Computed properties of CdBe3S3Te (R3m)

CdBe3S3Te was modelled from CdZn3S3Te (R3m; itself made from CdZn3S4 by substitution) by replacing Zn by Be.

Structure relaxed by PBEsol in the program VASP. Also run on that structure: the hybrid HSE06 (VASP). Relaxed separately: the machine-learned potential PET-OMat-S.

Computing times, on virtual CPUs of a shared Intel Xeon server
Method | k-points | One run
PBEsol (VASP) | 7×7×7 | not given
r2SCAN (GPAW) | 7×7×7 | 3.8 min on 6 CPUs
HSE06 (VASP) | 4×4×4 | not given
HSEsol (VASP) | 4×4×4 | not given
PET-OMat-S | n/a | under 1 s on 1 CPU
One run is the wall time to compute the 8-atom cell from scratch, at fixed geometry with those k-points, plus any analysis of its bands, orbitals and charges, which differs between methods.

Spin-orbit coupling is left out of the properties listed below, though the crystal holds Te. The formation energy's elemental references include the S8 molecule.

Property | Method and value
Band gap (eV) | PBEsol gives 1.29, HSE06 gives 2.20
Formation energy (eV/atom) | PBEsol gives −0.674, PET-OMat-S gives −0.667
Volume per atom (Å³) | PBEsol gives 18.51, PET-OMat-S gives 19.15
Bulk modulus (GPa) | PBEsol gives 73, PET-OMat-S gives 66
Shear modulus (GPa) | PBEsol gives 36, PET-OMat-S gives 35
Debye temperature from elasticity (K) | PBEsol gives 374, PET-OMat-S gives 370

In PBEsol the gap is indirect; the valence edge is mainly Te p and S p.

At 0 K, PBEsol finds no imaginary vibration at the zone centre.

The crystal is trigonal (R3m). Its primitive cell in JSON:
{"lattice_angstrom": [[3.7556, 2.1683, 3.0301], [-3.7556, 2.1683, 3.0301], [0.0, -4.3366, 3.0301]], "species": ["S", "S", "S", "Be", "Be", "Be", "Cd", "Te"], "fractional": [[0.2708, 0.2708, 0.7175], [0.7175, 0.2708, 0.2708], [0.2708, 0.7175, 0.2708], [0.0157, 0.4845, 0.4845], [0.4845, 0.4845, 0.0157], [0.4845, 0.0157, 0.4845], [0.0234, 0.0234, 0.0234], [0.7327, 0.7327, 0.7327]]}